Crystal record: TaNbSnO6 (C2)

TaNbSnO6 was built from Ta2SnO6 (Cc) by replacing 50% of the Ta by Nb in an ordered pattern.

How was it computed?
Our DFT code relaxed the cell in HSE06, with our DFT code's soft PAW datasets, plane waves to 420 eV, Gaussian smearing of 0.02 eV. A copy was also relaxed with r2SCAN (our DFT code) and the hybrid PBEsol0+SOC (our DFT code).

Computing times, on virtual CPUs of a shared AMD EPYC server
Method | k-points | One run
HSE06 (our DFT code) | 5×5×4 | 3.2 min on 4 CPUs
r2SCAN (our DFT code) | 5×5×4 | 2 min on 1 CPU
r2SCAN+D3(BJ) (our DFT code) | 5×5×4 | 67 s on 1 CPU
TASK (GPAW) | 5×5×4 | not given
PBEsol0+SOC (our DFT code) | 3×3×3 | 2.8 min on 12 CPUs
One run is the wall time to compute the 18-atom cell from scratch, at fixed geometry with those k-points, plus any analysis of its bands, orbitals and charges, which differs between methods. Semilocal runs correct the energies, forces and stresses of PBEsol0+SOC (our DFT code) for a coarse k-mesh, and a single run's time leaves them out.

The PBEsol0+SOC k-mesh misses a band edge, which was reached by a step of 0.16 eV along the r2SCAN bands. PBEsol0 is a global hybrid on PBEsol.

What does the calculation predict?
Band gap (eV): HSE06 gives 2.83, r2SCAN gives 2.11, PBEsol0+SOC gives 3.40
Formation energy (eV/atom): HSE06 gives −2.506, r2SCAN gives −2.665
Volume per atom (Å³): HSE06 gives 12.98, r2SCAN gives 12.99, PBEsol0+SOC gives 12.61
Harmonic-mean hole mass (m_e): r2SCAN gives 1.06

In HSE06 the gap is indirect.

What is known of its stability?
At 0 K, PBEsol in our DFT code finds no imaginary vibration at the zone centre.

Where are the atoms?
The crystal is monoclinic (C2). Its primitive cell in extended XYZ format, in Å:
18
Lattice="8.6104 -2.434 -0.0186 8.6104 2.434 -0.0186 -0.1505 0 5.5726" pbc="T T T"
O 9.815 -2.042 1.839
O 9.734 2.041 4.626
O 10.975 -0.18 3.653
O 11.058 0.17 0.868
O 3.756 0.282 0.501
O 3.659 -0.286 3.292
O 13.386 -0.286 2.117
O 13.289 0.282 4.908
O 5.987 0.17 4.54
O 6.07 -0.18 1.756
O 7.31 2.041 0.783
O 7.23 -2.042 3.57
Sn 8.447 -1.332 5.491
Sn 8.522 1.321 2.704
Nb 11.45 -1.24 2.239
Nb 5.595 -1.24 3.17
Ta 11.405 1.26 5.014
Ta 5.64 1.26 0.395